KTlCu4Nb2S8 (Pm)

KTlCu4Nb2S8 was built from KCu2NbS4 (Ama2) by replacing 50% of the K by Tl in an ordered pattern.

Our DFT code relaxed the cell in HSE06, with our DFT code's soft PAW datasets, plane waves to 420 eV, Gaussian smearing of 0.02 eV, and energies, forces and stresses corrected to twice the k-points along each axis by r2SCAN's change. A copy was also relaxed with r2SCAN (our DFT code) and r2SCAN+SOC (our DFT code).

Computing times, on virtual CPUs of a shared AMD EPYC server
Method | k-points | One run
HSE06 (our DFT code) | 2×3×3 | 2 min on 2 CPUs
r2SCAN (our DFT code) | 4×5×5 | 2.5 min on 2 CPUs
SCAN+rVV10 (VASP) | 4×5×5 | not given
r2SCAN+SOC (our DFT code) | 4×5×5 | 1.7 min on 8 CPUs
r2SCANh (VASP) | 2×3×3 | not given
One run is the wall time to compute the 16-atom cell from scratch, at fixed geometry with those k-points, plus any analysis of its bands, orbitals and charges, which differs between methods. Semilocal runs correct the energies, forces and stresses of HSE06 (our DFT code) for a coarse k-mesh, and a single run's time leaves them out.

The formation energy's elemental references include the S8 molecule. The HSE06 k-mesh is coarse, which can put its gap about 0.05 eV off.

Property | HSE06 | r2SCAN | r2SCAN+SOC
Band gap (eV) | 2.58 | 1.74 | 1.69
Formation energy (eV/atom) | −0.864 | −0.895 | −0.884
Volume per atom (Å³) | 24.70 | 23.52 | 23.54
Harmonic-mean electron mass (m_e) | n/a | 0.849 | n/a

At 0 K, HSE06 finds a vibration that is very soft or unstable.

The crystal is monoclinic (Pm). Its primitive cell in fractional coordinates:
a, b, c = 7.577, 9.829, 9.706 Å; α, β, γ = 146.85°, 90°, 90°
S 0.25 0.7974 0.2077
S 0.75 0.1842 0.774
S 0.25 0.0025 0.0169
S 0.75 0.0146 0.0008
S 0.9943 0.5798 0.3702
S 0.0057 0.3819 0.594
S 0.5057 0.5798 0.3702
S 0.4943 0.3819 0.594
Tl 0.25 0.266 0.9008
K 0.75 0.8209 0.178
Cu 0.0001 0.2583 0.2592
Cu 0.4999 0.2583 0.2592
Cu 0.25 0.6434 0.8509
Cu 0.75 0.8392 0.6298
Nb 0.25 0.1377 0.3578
Nb 0.75 0.342 0.1239

Tl has 3 S at 3.18 to 3.24 Å.